Relaxed structures: WRu3CoSi5

In WRu3CoSi5, every Co atom was replaced by Fe, Ni or Ir. Each began in the structure of WRu3CoSi5, and the atoms and the lattice relaxed within its symmetry.

WRu3FeSi5 (P4mm), relaxed in PBEsol:
{"group": "P4mm", "cell": {"a": 2.891, "c": 14.66}, "sites": [["Fe", "1a", 0, 0, 0.8021], ["Ru", "1a", 0, 0, 0.1923], ["Ru", "1a", 0, 0, 0.6113], ["Ru", "1a", 0, 0, 0.9926], ["Si", "1b", 0.5, 0.5, 0.0922], ["Si", "1b", 0.5, 0.5, 0.2923], ["Si", "1b", 0.5, 0.5, 0.5116], ["Si", "1b", 0.5, 0.5, 0.7118], ["Si", "1b", 0.5, 0.5, 0.892], ["W", "1a", 0, 0, 0.4018]]}

WRu3FeSi5 (P4mm), relaxed in HSE06:
{"group": "P4mm", "cell": {"a": 2.88, "c": 14.639}, "sites": [["Fe", "1a", 0, 0, 0.8023], ["Ru", "1a", 0, 0, 0.1915], ["Ru", "1a", 0, 0, 0.6126], ["Ru", "1a", 0, 0, 0.9916], ["Si", "1b", 0.5, 0.5, 0.0918], ["Si", "1b", 0.5, 0.5, 0.2915], ["Si", "1b", 0.5, 0.5, 0.5122], ["Si", "1b", 0.5, 0.5, 0.712], ["Si", "1b", 0.5, 0.5, 0.8927], ["W", "1a", 0, 0, 0.4018]]}

WRu3NiSi5 (P4mm), relaxed in PBEsol:
{"group": "P4mm", "cell": {"a": 2.933, "c": 14.394}, "sites": [["Ni", "1a", 0, 0, 0.8022], ["Ru", "1a", 0, 0, 0.1916], ["Ru", "1a", 0, 0, 0.614], ["Ru", "1a", 0, 0, 0.9895], ["Si", "1b", 0.5, 0.5, 0.093], ["Si", "1b", 0.5, 0.5, 0.2946], ["Si", "1b", 0.5, 0.5, 0.5102], ["Si", "1b", 0.5, 0.5, 0.7115], ["Si", "1b", 0.5, 0.5, 0.8909], ["W", "1a", 0, 0, 0.4025]]}

WRu3NiSi5 (P4mm), relaxed in HSE06:
{"group": "P4mm", "cell": {"a": 2.925, "c": 14.385}, "sites": [["Ni", "1a", 0, 0, 0.8021], ["Ru", "1a", 0, 0, 0.1907], ["Ru", "1a", 0, 0, 0.6152], ["Ru", "1a", 0, 0, 0.9887], ["Si", "1b", 0.5, 0.5, 0.0928], ["Si", "1b", 0.5, 0.5, 0.2935], ["Si", "1b", 0.5, 0.5, 0.5109], ["Si", "1b", 0.5, 0.5, 0.7121], ["Si", "1b", 0.5, 0.5, 0.8916], ["W", "1a", 0, 0, 0.4023]]}

WRu3IrSi5 (P4mm), relaxed in PBEsol:
{"group": "P4mm", "cell": {"a": 2.943, "c": 14.789}, "sites": [["Ir", "1a", 0, 0, 0.8021], ["Ru", "1a", 0, 0, 0.1941], ["Ru", "1a", 0, 0, 0.6064], ["Ru", "1a", 0, 0, 0.9973], ["Si", "1b", 0.5, 0.5, 0.1009], ["Si", "1b", 0.5, 0.5, 0.2958], ["Si", "1b", 0.5, 0.5, 0.5019], ["Si", "1b", 0.5, 0.5, 0.6965], ["Si", "1b", 0.5, 0.5, 0.9054], ["W", "1a", 0, 0, 0.3997]]}

WRu3IrSi5 (P4mm), relaxed in HSE06:
{"group": "P4mm", "cell": {"a": 2.933, "c": 14.815}, "sites": [["Ir", "1a", 0, 0, 0.8025], ["Ru", "1a", 0, 0, 0.1928], ["Ru", "1a", 0, 0, 0.6078], ["Ru", "1a", 0, 0, 0.9965], ["Si", "1b", 0.5, 0.5, 0.1027], ["Si", "1b", 0.5, 0.5, 0.2963], ["Si", "1b", 0.5, 0.5, 0.5002], ["Si", "1b", 0.5, 0.5, 0.694], ["Si", "1b", 0.5, 0.5, 0.9074], ["W", "1a", 0, 0, 0.3998]]}
